Relaxed structures: HfNi2Sb

Films of HfNi2Sb with (10-10) faces were cut to different thicknesses. Each has the bulk's composition, and bare surfaces. Indices refer to the conventional cell of the ordered crystal (P63/mmc). The in-plane lattice was held at the bulk's, and all atoms relaxed.

HfNi2Sb (P63/mmc), relaxed in PBE (VASP):
{"group": "P6_3/mmc", "cell": {"a": 4.217, "c": 8.267}, "sites": [["Hf", "2c", "1/3", "2/3", 0.25], ["Ni", "4f", "1/3", "2/3", 0.5971], ["Sb", "2a", 0, 0, 0]]}

The (10-10) surface of HfNi2Sb (P63/mmc), 3.7 Å film, relaxed in PBE (VASP):
8
Lattice="4.2167 0 0 0 8.2675 0 0 0 15.4345" pbc="T T F"
Ni 0 4.931 6.345
Ni 0 7.47 6.345
Hf 0 2.067 7.055
Sb 2.108 0 7.717
Sb 2.108 4.134 7.717
Hf 0 6.201 8.379
Ni 0 0.797 9.09
Ni 0 3.336 9.09

The (10-10) surface of HfNi2Sb (P63/mmc), 7.3 Å film, relaxed in PBE (VASP):
16
Lattice="4.2167 0 0 0 8.2675 0 0 0 19.0863" pbc="T T F"
Ni 0 5.03 6.713
Ni 0 7.371 6.713
Hf 0 2.067 7.029
Sb 2.108 0.04 7.437
Sb 2.108 4.094 7.437
Hf 0 6.201 9.037
Ni 0 0.714 9.128
Ni 0 3.42 9.128
Hf 2.108 2.067 10.049
Ni 2.108 4.847 9.959
Ni 2.108 7.554 9.959
Sb 0 4.174 11.65
Sb 0 8.227 11.65
Hf 2.108 6.201 12.057
Ni 2.108 0.897 12.374
Ni 2.108 3.237 12.374

The (10-10) surface of HfNi2Sb (P63/mmc), 11.0 Å film, relaxed in PBE (VASP):
24
Lattice="4.2167 0 0 0 8.2675 0 0 0 22.7381" pbc="T T F"
Ni 0 5.019 6.673
Ni 0 7.383 6.673
Hf 0 2.067 6.863
Sb 2.108 0.048 7.49
Sb 2.108 4.086 7.49
Ni 0 0.797 8.996
Ni 0 3.337 8.996
Hf 0 6.201 8.983
Ni 2.108 4.895 10.034
Ni 2.108 7.506 10.034
Hf 2.108 2.067 10.221
Sb 0 0 11.369
Sb 0 4.134 11.369
Hf 2.108 6.201 12.517
Ni 2.108 0.761 12.704
Ni 2.108 3.373 12.704
Ni 0 4.931 13.742
Ni 0 7.471 13.742
Hf 0 2.067 13.755
Sb 2.108 4.182 15.248
Sb 2.108 8.22 15.248
Hf 0 6.201 15.875
Ni 0 0.885 16.065
Ni 0 3.249 16.065
